Computed properties of ReMo2Se2Te4 (P-6m2)

ReMo2Se2Te4 was derived from WMo2Se2Te4 (P-6m2) by replacing W by Re.

Method
r2SCAN+rVV10: meta-GGA DFT, gave the structure
HSE06: hybrid DFT, at the r2SCAN+rVV10 geometry
rVV10: plane-wave DFT, relaxed for itself

Computing times, on virtual CPUs of a shared AMD EPYC server
Method | k-points | One run
r2SCAN+rVV10 | 11×11×2 | 2 min on 1 CPU
rVV10 | 11×11×2 | 2.2 min on 1 CPU
r2SCAN | 11×11×2 | 80 s on 1 CPU
HSE06 | 10×10×2 | 3.5 min on 8 CPUs
One run is the wall time to compute the 9-atom cell from scratch, at fixed geometry with those k-points, plus any analysis of its bands, orbitals and charges, which differs between methods.

A machine-learned potential finds that this structure, once disturbed, distorts and gains at least 19 meV per atom. HSE06 tends to make a metal's bands too wide and its moments too large, so a GGA is often nearer to measurement. The density of states is a broadened average over interpolated bands, and can be 20% or more from the value at the Fermi level itself.

Structure
The crystal is hexagonal (P-6m2). Its primitive cell in extended XYZ format, in Å:
9
Lattice="1.7488 -3.029 0 1.7488 3.029 0 0 0 21.182" pbc="T T T"
Se 1.749 1.01 1.511
Se 1.749 1.01 19.671
Mo 1.749 1.01 6.664
Mo 1.749 1.01 14.518
Te 0 0 4.853
Te 0 0 16.329
Te 0 0 8.475
Te 0 0 12.707
Re 0 0 0

Stability
At 0 K, r2SCAN+rVV10 finds no imaginary vibration at the zone centre.

Properties
Property | Method and value
Formation energy (eV/atom) | r2SCAN+rVV10 gives −0.230, rVV10 gives −0.109
Volume per atom (Å³) | r2SCAN+rVV10 gives 24.93, rVV10 gives 25.70
Density of states at E_F (states/eV per atom) | r2SCAN+rVV10 gives 0.23, HSE06 gives 0.15, rVV10 gives 0.32
Highest phonon at Γ (cm⁻¹) | r2SCAN+rVV10 gives 295, rVV10 gives 274

It has no band gap in r2SCAN+rVV10, and the states at the Fermi level are mainly Re d. It has none in HSE06 either.